Relaxed structures: MgSiP2

A uniaxial stress strained MgSiP2 along [110]. Positive strain is tensile. The atoms and the rest of the lattice relaxed, so that the only stress is the imposed one.

MgSiP2 (I-42d), relaxed in BLYP (VASP):
{"group": "I-42d", "cell": {"a": 5.768, "c": 10.552}, "sites": [["Mg", "4a", 0, 0, 0], ["P", "8d", 0.2102, 0.75, 0.625], ["Si", "4b", 0, 0, 0.5]]}

MgSiP2 (I-42d), relaxed in AM05 (SIESTA):
{"group": "I-42d", "cell": {"a": 5.771, "c": 10.133}, "sites": [["Mg", "4a", 0, 0, 0], ["P", "8d", 0.2069, 0.75, 0.625], ["Si", "4b", 0, 0, 0.5]]}

MgSiP2 (I-42d), -2% uniaxial strain along [110], relaxed in r2SCAN (our DFT code):
{"group": "Fdd2", "cell": {"a": 7.931, "b": 8.093, "c": 10.338}, "sites": [["Mg", "8a", 0, 0, 0.0021], ["P", "16b", 0.0202, 0.2284, 0.6239], ["Si", "8a", 0, 0, 0.5001]]}

MgSiP2 (I-42d), -2% uniaxial strain along [110], relaxed in PBEsol (our DFT code):
{"group": "Fdd2", "cell": {"a": 7.949, "b": 8.111, "c": 10.235}, "sites": [["Mg", "8a", 0, 0, 0.0023], ["P", "16b", 0.0202, 0.2283, 0.6238], ["Si", "8a", 0, 0, 0.5]]}

MgSiP2 (I-42d), -2% uniaxial strain along [110], relaxed in BLYP (VASP):
{"group": "Fdd2", "cell": {"a": 7.994, "b": 8.157, "c": 10.678}, "sites": [["Mg", "8a", 0, 0, 0.0016], ["P", "16b", 0.0189, 0.23, 0.6241], ["Si", "8a", 0, 0, 0.5002]]}

MgSiP2 (I-42d), -2% uniaxial strain along [110], relaxed in AM05 (SIESTA):
{"group": "Fdd2", "cell": {"a": 7.998, "b": 8.161, "c": 10.294}, "sites": [["Mg", "8a", 0, 0, 0.0022], ["P", "16b", 0.0204, 0.2282, 0.6239], ["Si", "8a", 0, 0, 0.5001]]}

MgSiP2 (I-42d), -1% uniaxial strain along [110], relaxed in r2SCAN (our DFT code):
{"group": "Fdd2", "cell": {"a": 8.012, "b": 8.092, "c": 10.266}, "sites": [["Mg", "8a", 0, 0, 0.001], ["P", "16b", 0.0208, 0.2285, 0.6245], ["Si", "8a", 0, 0, 0.5001]]}

MgSiP2 (I-42d), -1% uniaxial strain along [110], relaxed in PBEsol (our DFT code):
{"group": "Fdd2", "cell": {"a": 8.03, "b": 8.11, "c": 10.156}, "sites": [["Mg", "8a", 0, 0, 0.0011], ["P", "16b", 0.0208, 0.2285, 0.6244], ["Si", "8a", 0, 0, 0.5]]}

MgSiP2 (I-42d), -1% uniaxial strain along [110], relaxed in BLYP (VASP):
{"group": "Fdd2", "cell": {"a": 8.076, "b": 8.159, "c": 10.614}, "sites": [["Mg", "8a", 0, 0, 0.0008], ["P", "16b", 0.0194, 0.23, 0.6246], ["Si", "8a", 0, 0, 0.5001]]}

MgSiP2 (I-42d), -1% uniaxial strain along [110], relaxed in AM05 (SIESTA):
{"group": "Fdd2", "cell": {"a": 8.079, "b": 8.16, "c": 10.217}, "sites": [["Mg", "8a", 0, 0, 0.001], ["P", "16b", 0.021, 0.2284, 0.6244], ["Si", "8a", 0, 0, 0.5001]]}

MgSiP2 (I-42d), +1% uniaxial strain along [110], relaxed in r2SCAN (our DFT code):
{"group": "Fdd2", "cell": {"a": 8.094, "b": 8.174, "c": 10.113}, "sites": [["Mg", "8a", 0, 0, 0.251], ["P", "16b", 0.0213, 0.2281, 0.8745], ["Si", "8a", 0, 0, 0.7501]]}

MgSiP2 (I-42d), +1% uniaxial strain along [110], relaxed in PBEsol (our DFT code):
{"group": "Fdd2", "cell": {"a": 8.112, "b": 8.192, "c": 9.986}, "sites": [["Mg", "8a", 0, 0, 0.2511], ["P", "16b", 0.0212, 0.2281, 0.8744], ["Si", "8a", 0, 0, 0.7501]]}

MgSiP2 (I-42d), +1% uniaxial strain along [110], relaxed in BLYP (VASP):
{"group": "Fdd2", "cell": {"a": 8.155, "b": 8.239, "c": 10.49}, "sites": [["Mg", "8a", 0, 0, 0.2508], ["P", "16b", 0.0198, 0.2296, 0.8746], ["Si", "8a", 0, 0, 0.7501]]}

MgSiP2 (I-42d), +1% uniaxial strain along [110], relaxed in AM05 (SIESTA):
{"group": "Fdd2", "cell": {"a": 8.163, "b": 8.243, "c": 10.046}, "sites": [["Mg", "8a", 0, 0, 0.251], ["P", "16b", 0.0214, 0.228, 0.8744], ["Si", "8a", 0, 0, 0.7501]]}

MgSiP2 (I-42d), +2% uniaxial strain along [110], relaxed in r2SCAN (our DFT code):
{"group": "Fdd2", "cell": {"a": 8.095, "b": 8.255, "c": 10.032}, "sites": [["Mg", "8a", 0, 0, 0.252], ["P", "16b", 0.0212, 0.2276, 0.8739], ["Si", "8a", 0, 0, 0.7502]]}

MgSiP2 (I-42d), +2% uniaxial strain along [110], relaxed in PBEsol (our DFT code):
{"group": "Fdd2", "cell": {"a": 8.114, "b": 8.273, "c": 9.895}, "sites": [["Mg", "8a", 0, 0, 0.2523], ["P", "16b", 0.0211, 0.2277, 0.8738], ["Si", "8a", 0, 0, 0.7502]]}

MgSiP2 (I-42d), +2% uniaxial strain along [110], relaxed in BLYP (VASP):
{"group": "Fdd2", "cell": {"a": 8.155, "b": 8.321, "c": 10.425}, "sites": [["Mg", "8a", 0, 0, 0.2515], ["P", "16b", 0.0198, 0.2292, 0.8741], ["Si", "8a", 0, 0, 0.7503]]}

MgSiP2 (I-42d), +2% uniaxial strain along [110], relaxed in AM05 (SIESTA):
{"group": "Fdd2", "cell": {"a": 8.165, "b": 8.324, "c": 9.954}, "sites": [["Mg", "8a", 0, 0, 0.2521], ["P", "16b", 0.0214, 0.2275, 0.8738], ["Si", "8a", 0, 0, 0.7502]]}

MgSiP2 (I-42d), +2% uniaxial strain along [110], other dimensions held, relaxed in r2SCAN (our DFT code):
{"group": "Fdd2", "cell": {"a": 8.093, "b": 8.255, "c": 10.191}, "sites": [["Mg", "8a", 0, 0, 0.2519], ["P", "16b", 0.0213, 0.2275, 0.874], ["Si", "8a", 0, 0, 0.7502]]}

MgSiP2 (I-42d), +2% uniaxial strain along [110], other dimensions held, relaxed in PBEsol (our DFT code):
{"group": "Fdd2", "cell": {"a": 8.111, "b": 8.273, "c": 10.073}, "sites": [["Mg", "8a", 0, 0, 0.2521], ["P", "16b", 0.0213, 0.2275, 0.8739], ["Si", "8a", 0, 0, 0.7502]]}

MgSiP2 (I-42d), +2% uniaxial strain along [110], other dimensions held, relaxed in BLYP (VASP):
{"group": "Fdd2", "cell": {"a": 8.157, "b": 8.321, "c": 10.552}, "sites": [["Mg", "8a", 0, 0, 0.2514], ["P", "16b", 0.0198, 0.2292, 0.8742], ["Si", "8a", 0, 0, 0.7502]]}

MgSiP2 (I-42d), +2% uniaxial strain along [110], other dimensions held, relaxed in AM05 (SIESTA):
{"group": "Fdd2", "cell": {"a": 8.161, "b": 8.324, "c": 10.134}, "sites": [["Mg", "8a", 0, 0, 0.252], ["P", "16b", 0.0215, 0.2273, 0.8739], ["Si", "8a", 0, 0, 0.7502]]}
